Relaxed structures: Mo

The amount of W in Mo was varied, by putting it in place of one Mo atom in cells of 32, 16 and 8 atoms. In each cell the atoms and the lattice relaxed.

W substituting for Mo in Mo (Im-3m), 3.12% W, relaxed in PBEsol (VASP):
{"group": "Fm-3m", "cell": {"a": 12.527}, "sites": [["Mo", "4b", 0, 0, 0.5], ["Mo", "8c", 0.25, 0.25, 0.25], ["Mo", "24d", 0, 0.25, 0.25], ["Mo", "24e", 0, 0, 0.25], ["Mo", "32f", 0.125, 0.125, 0.375], ["Mo", "32f", 0.1251, 0.1251, 0.1251], ["W", "4a", 0, 0, 0]]}

W substituting for Mo in Mo (Im-3m), 6.25% W, relaxed in PBEsol (VASP):
{"group": "Pm-3m", "cell": {"a": 6.263}, "sites": [["Mo", "1b", 0.5, 0.5, 0.5], ["Mo", "3c", 0, 0.5, 0.5], ["Mo", "3d", 0, 0, 0.5], ["Mo", "8g", 0.2502, 0.2502, 0.2502], ["W", "1a", 0, 0, 0]]}

W substituting for Mo in Mo (Im-3m), 12.5% W, relaxed in PBEsol (VASP):
{"group": "Im-3m", "cell": {"a": 6.268}, "sites": [["Mo", "6b", 0, 0, 0.5], ["Mo", "8c", 0.25, 0.25, 0.25], ["W", "2a", 0, 0, 0]]}
